Be3Zn3SiGe5As12 (C2)

Be3Zn3SiGe5As12 was built from BeZnSi2As4 (I-4) by rearranging the Be and Zn atoms into a pattern of space group C2, then replacing 83.3% of the Si by Ge in an ordered pattern.

How was it computed?
We optimised the atoms and lattice with plane-wave r2SCAN in VASP, keeping the symmetry. We then ran the hybrid HSE06 (VASP) on the result. For comparison we relaxed it with PBEsol (VASP).

Computing times, on virtual CPUs of a shared Intel Xeon server
Method | k-points | One run
r2SCAN (VASP) | 4×4×4 | not given
r2SCAN (GPAW) | 4×4×4 | 24 min on 8 CPUs
PBEsol (VASP) | 4×4×4 | not given
GLLB-SC (GPAW) | 4×4×4 | 4.8 min on 4 CPUs
HSE06 (VASP) | 2×2×2 | not given
One run is the wall time to compute the 24-atom cell from scratch, at fixed geometry with those k-points, plus any analysis of its bands, orbitals and charges, which differs between methods.

Where are the atoms?
Monoclinic, C2 (No. 5), with a = 7.816 Å, b = 11.001 Å, c = 12.365 Å, β = 108.4°
Be 4c (0.167, 0.1678, 0.3369), 2b (0, 0.9185, 1/2)
Zn 2a (0, 0.6656, 0), 4c (0.162, 0.4171, 0.8295)
Ge 4c (0.328, 0.1672, 0.6555), 2a (0, 0.1649, 0), 4c (0.340, 0.4152, 0.1766)
Si 2b (0, 0.4187, 1/2)
As 4c (0.250, 0.2994, 0.4875), 4c (0.088, 0.7884, 0.1720), 4c (0.089, 0.2841, 0.1768), 4c (0.064, 0.0438, 0.6532), 4c (0.406, 0.0468, 0.3387), 4c (0.251, 0.5365, 0.0036)

What does the calculation predict?
Property | r2SCAN | HSE06 | PBEsol
Band gap (eV) | 0.93 | 1.40 | 0.55
Formation energy (eV/atom) | −0.238 | n/a | −0.137
Volume per atom (Å³) | 21.02 | n/a | 20.87
Harmonic-mean electron mass (m_e) | n/a | n/a | 0.183
Harmonic-mean hole mass (m_e) | 0.19 | n/a | 0.15

In r2SCAN the gap is nearly direct in this ordered cell; the valence edge is mainly As p; the conduction edge is mainly Ge s, As p and As s.

What is known of its stability?
At 0 K, the machine-learned potential PET-MAD-S 1.6 finds no imaginary vibration at the zone centre.